Relaxed structures: TaWMo3P5

In TaWMo3P5, one P atom in 20 (site 4 of 5) was replaced by B, C or As. All runs used one cell of 40 atoms, in which the atoms and the lattice relaxed.

TaWMo3P5 (P3m1), relaxed in LDA (Quantum ESPRESSO):
{"group": "P3m1", "cell": {"a": 3.204, "c": 15.957}, "sites": [["Mo", "1a", 0, 0, 0.4039], ["Mo", "1a", 0, 0, 0.6006], ["Mo", "1a", 0, 0, 0.9965], ["P", "1b", "1/3", "2/3", 0.0955], ["P", "1b", "1/3", "2/3", 0.3048], ["P", "1b", "1/3", "2/3", 0.5022], ["P", "1b", "1/3", "2/3", 0.6996], ["P", "1b", "1/3", "2/3", 0.898], ["Ta", "1a", 0, 0, 0.2001], ["W", "1a", 0, 0, 0.7989]]}

B substituting for P (site 4 of 5) in TaWMo3P5 (P3m1), 1 in 20, relaxed in LDA (Quantum ESPRESSO):
{"group": "P3m1", "cell": {"a": 6.38, "c": 15.924}, "sites": [["B", "1a", 0, 0, 0.6936], ["Mo", "1b", "1/3", "2/3", 0.0022], ["Mo", "1b", "1/3", "2/3", 0.4008], ["Mo", "1b", "1/3", "2/3", 0.5967], ["Mo", "3d", 0.3213, 0.1607, 0.5991], ["Mo", "3d", 0.3337, 0.1669, 0.0027], ["Mo", "3d", 0.3343, 0.1672, 0.4002], ["P", "1a", 0, 0, 0.1018], ["P", "1a", 0, 0, 0.3011], ["P", "1a", 0, 0, 0.4985], ["P", "1a", 0, 0, 0.9039], ["P", "3d", 0.0006, 0.5003, 0.1014], ["P", "3d", 0.0007, 0.5004, 0.3013], ["P", "3d", 0.0007, 0.5004, 0.6946], ["P", "3d", 0.5017, 0.0033, 0.5008], ["P", "3d", 0.5017, 0.0034, 0.9024], ["Ta", "1b", "1/3", "2/3", 0.7997], ["Ta", "3d", 0.3239, 0.1619, 0.7965], ["W", "1b", "1/3", "2/3", 0.2012], ["W", "3d", 0.3337, 0.1668, 0.2012]]}

C substituting for P (site 4 of 5) in TaWMo3P5 (P3m1), 1 in 20, relaxed in LDA (Quantum ESPRESSO):
{"group": "P3m1", "cell": {"a": 6.385, "c": 15.854}, "sites": [["C", "1a", 0, 0, 0.6958], ["Mo", "1b", "1/3", "2/3", 0.0012], ["Mo", "1b", "1/3", "2/3", 0.4016], ["Mo", "1b", "1/3", "2/3", 0.5973], ["Mo", "3d", 0.3148, 0.1574, 0.6008], ["Mo", "3d", 0.3346, 0.1673, 0.0018], ["Mo", "3d", 0.3357, 0.1678, 0.401], ["P", "1a", 0, 0, 0.1011], ["P", "1a", 0, 0, 0.3015], ["P", "1a", 0, 0, 0.4975], ["P", "1a", 0, 0, 0.9037], ["P", "3d", 0.0006, 0.5003, 0.101], ["P", "3d", 0.0012, 0.5006, 0.3014], ["P", "3d", 0.0017, 0.5009, 0.6948], ["P", "3d", 0.502, 0.0039, 0.9011], ["P", "3d", 0.502, 0.0039, 0.5022], ["Ta", "1b", "1/3", "2/3", 0.7991], ["Ta", "3d", 0.3187, 0.1594, 0.7948], ["W", "1b", "1/3", "2/3", 0.201], ["W", "3d", 0.3334, 0.1667, 0.2011]]}

As substituting for P (site 4 of 5) in TaWMo3P5 (P3m1), 1 in 20, relaxed in LDA (Quantum ESPRESSO):
{"group": "P3m1", "cell": {"a": 6.418, "c": 15.995}, "sites": [["As", "1a", 0, 0, 0.6945], ["Mo", "1b", "1/3", "2/3", 0.0044], ["Mo", "1b", "1/3", "2/3", 0.3985], ["Mo", "1b", "1/3", "2/3", 0.5957], ["Mo", "3d", 0.3324, 0.1662, 0.3988], ["Mo", "3d", 0.3329, 0.1665, 0.004], ["Mo", "3d", 0.3422, 0.1711, 0.5943], ["P", "1a", 0, 0, 0.1023], ["P", "1a", 0, 0, 0.3], ["P", "1a", 0, 0, 0.4984], ["P", "1a", 0, 0, 0.9047], ["P", "3d", 0.0014, 0.5007, 0.9058], ["P", "3d", 0.0014, 0.5007, 0.4963], ["P", "3d", 0.5001, 0.0001, 0.1024], ["P", "3d", 0.5002, 0.0005, 0.3], ["P", "3d", 0.5003, 0.0006, 0.6955], ["Ta", "1b", "1/3", "2/3", 0.8002], ["Ta", "3d", 0.3392, 0.1696, 0.8021], ["W", "1b", "1/3", "2/3", 0.2012], ["W", "3d", 0.3334, 0.1667, 0.201]]}
